Relaxed structures: HfSeTe

Hydrostatic pressure was applied to HfSeTe. The atoms and the lattice relaxed at each pressure.

HfSeTe (P3m1), relaxed in optB88-vdW (CP2K):
{"group": "P3m1", "cell": {"a": 3.888, "c": 6.587}, "sites": [["Hf", "1a", 0, 0, 0.0006], ["Se", "1c", "2/3", "1/3", 0.7758], ["Te", "1b", "1/3", "2/3", 0.2814]]}

HfSeTe (P3m1), at 1.5 GPa, relaxed in r2SCAN+rVV10 (our DFT code):
{"group": "P3m1", "cell": {"a": 3.826, "c": 6.336}, "sites": [["Hf", "1a", 0, 0, 0.0005], ["Se", "1c", "2/3", "1/3", 0.7675], ["Te", "1b", "1/3", "2/3", 0.2897]]}

HfSeTe (P3m1), at 1.5 GPa, relaxed in rVV10 (our DFT code):
{"group": "P3m1", "cell": {"a": 3.859, "c": 6.37}, "sites": [["Hf", "1a", 0, 0, 0.0002], ["Se", "1c", "2/3", "1/3", 0.7637], ["Te", "1b", "1/3", "2/3", 0.2938]]}

HfSeTe (P3m1), at 1.5 GPa, relaxed in optB88-vdW (CP2K):
{"group": "P3m1", "cell": {"a": 3.851, "c": 6.409}, "sites": [["Hf", "1a", 0, 0, 0.0004], ["Se", "1c", "2/3", "1/3", 0.7679], ["Te", "1b", "1/3", "2/3", 0.2894]]}

HfSeTe (P3m1), at 3 GPa, relaxed in r2SCAN+rVV10 (our DFT code):
{"group": "P3m1", "cell": {"a": 3.794, "c": 6.23}, "sites": [["Hf", "1a", 0, 0, 0.0005], ["Se", "1c", "2/3", "1/3", 0.7621], ["Te", "1b", "1/3", "2/3", 0.2951]]}

HfSeTe (P3m1), at 3 GPa, relaxed in rVV10 (our DFT code):
{"group": "P3m1", "cell": {"a": 3.822, "c": 6.279}, "sites": [["Hf", "1a", 0, 0, 0.0003], ["Se", "1c", "2/3", "1/3", 0.7586], ["Te", "1b", "1/3", "2/3", 0.2988]]}

HfSeTe (P3m1), at 3 GPa, relaxed in optB88-vdW (CP2K):
{"group": "P3m1", "cell": {"a": 3.818, "c": 6.3}, "sites": [["Hf", "1a", 0, 0, 0.0004], ["Se", "1c", "2/3", "1/3", 0.7625], ["Te", "1b", "1/3", "2/3", 0.2948]]}

HfSeTe (P3m1), at 4.5 GPa, relaxed in r2SCAN+rVV10 (our DFT code):
{"group": "P3m1", "cell": {"a": 3.763, "c": 6.154}, "sites": [["Hf", "1a", 0, 0, 0.0005], ["Se", "1c", "2/3", "1/3", 0.7579], ["Te", "1b", "1/3", "2/3", 0.2993]]}

HfSeTe (P3m1), at 4.5 GPa, relaxed in rVV10 (our DFT code):
{"group": "P3m1", "cell": {"a": 3.786, "c": 6.214}, "sites": [["Hf", "1a", 0, 0, 0.0004], ["Se", "1c", "2/3", "1/3", 0.7544], ["Te", "1b", "1/3", "2/3", 0.3029]]}

HfSeTe (P3m1), at 4.5 GPa, relaxed in optB88-vdW (CP2K):
{"group": "P3m1", "cell": {"a": 3.787, "c": 6.221}, "sites": [["Hf", "1a", 0, 0, 0.0004], ["Se", "1c", "2/3", "1/3", 0.7582], ["Te", "1b", "1/3", "2/3", 0.299]]}
